TiCo2NiSi4 (Pm)

The starting structure is that of NiSi (Pnma), with 1/2 of the Ni replaced by Co and 1/4 of the Ni replaced by Ti in one ordered arrangement.

We optimised the atoms and lattice with plane-wave PBEsol in VASP, keeping the symmetry. For comparison we relaxed it with the machine-learned potential SevenNet-0 and r2SCAN (VASP).

Computing times, on virtual CPUs of a shared Intel Xeon server
Method | k-points | One run
PBEsol (VASP) | 6×12×6 | 1.9 min on 2 CPUs
r2SCAN (VASP) | 6×12×6 | 2.6 min on 8 CPUs
OFR2 (VASP) | 6×12×6 | 2 min on 4 CPUs
SevenNet-0 | n/a | under 1 s on 1 CPU
One run is the wall time to compute the 8-atom cell from scratch, at fixed geometry with those k-points, plus any analysis of its bands, orbitals and charges, which differs between methods.

The properties listed below are for a state with no moment on Co or Ni. The density of states is a broadened average over interpolated bands, and can be 20% or more from the value at the Fermi level itself.

The crystal is monoclinic (Pm). Its primitive cell in fractional coordinates:
a, b, c = 5.604, 2.858, 6.158 Å; α, β, γ = 90°, 88.2°, 90°
Si 0.8445 0.5 0.5574
Si 0.1836 0 0.4012
Si 0.3108 0.5 0.9851
Si 0.675 0 0.0577
Ti 0.4857 0 0.6859
Co 0.5125 0.5 0.3274
Co 0.0194 0 0.7995
Ni 0.9685 0.5 0.1858

At 0 K, SevenNet-0 finds no imaginary vibration in a supercell of 16 atoms.

Method | Formation energy (eV/atom) | Volume per atom (Å³) | Bulk modulus (GPa) | Density of states at E_F (states/eV per atom)
PBEsol | −0.477 | 12.32 | n/a | 0.51
SevenNet-0 | −0.522 | 12.87 | 156 | n/a
r2SCAN | −0.310 | 12.49 | n/a | 0.49

It has no band gap in PBEsol, and the states at the Fermi level are mainly Co d and Ti d. The hybrid HSE06 in the program VASP has no result, as it failed a test of convergence.